ZrTi3N4O2 (Amm2)

ZrTi3N4O2 was modelled from Zr2N2O (C2/m) by replacing 75% of the Zr by Ti in an ordered pattern.

Our DFT code relaxed the cell in r2SCAN, with our DFT code's soft PAW datasets, plane waves to 500 eV, Gaussian smearing of 0.02 eV. That geometry also served for the hybrid HSE06 (VASP). A copy was also relaxed with PBEsol (our DFT code).

Computing times, on virtual CPUs of a shared AMD EPYC server
Method | k-points | One run
r2SCAN (our DFT code) | 5×4×5 | 50 s on 1 CPU
PBEsol (our DFT code) | 5×4×5 | 31 s on 1 CPU
r2SCAN+D3(BJ)-ATM (our DFT code) | 5×4×5 | 28 s on 1 CPU
HSE06 (VASP) | 3×2×3 | not given
One run is the wall time to compute the 10-atom cell from scratch, at fixed geometry with those k-points, plus any analysis of its bands, orbitals and charges, which differs between methods.

A static permittivity above about 25 can be sensitive to the pseudopotential for Ti. Programs then differ by 10 to 40%, and two that agree can share an error.

The crystal is orthorhombic (Amm2). Its primitive cell in extended XYZ format, in Å:
10
Lattice="0 5.4096 0 5.4022 0 -0.211 -0.2 -2.7048 -5.1218" pbc="T T T"
N 1.287 1.373 -2.654
N 3.912 -1.373 -2.757
N 1.287 -1.373 -2.654
N 3.912 1.373 -2.757
O -0.194 2.705 -4.97
O 2.7 2.705 -0.137
Ti -0.125 2.705 -3.21
Ti 2.571 0 -3.427
Ti 2.627 2.705 -1.992
Zr -0.07 0 -1.79

Zr has 4 N at 2.12 and 1 O at 1.94 Å; Ti has 4 N at 2.00 to 2.03 and 1 O at 1.76 to 1.86 Å.

Band gap (eV): r2SCAN gives 1.06, HSE06 gives 1.83, PBEsol gives 0.63
Formation energy (eV/atom): r2SCAN gives −2.200, PBEsol gives −2.047
Volume per atom (Å³): r2SCAN gives 14.99, PBEsol gives 14.81
Mean static permittivity: r2SCAN gives 25.6
Bulk modulus (GPa): PBEsol gives 171
Long-wavelength refractive index: r2SCAN gives 2.67

In r2SCAN the gap is indirect; the valence edge is mainly N p; the conduction edge is mainly Ti d.

At 0 K, r2SCAN finds no imaginary vibration at the zone centre. Its r2SCAN energy of mixing from Zr2N2O and Ti2N2O in the I4/mmm structure is +25 meV/atom.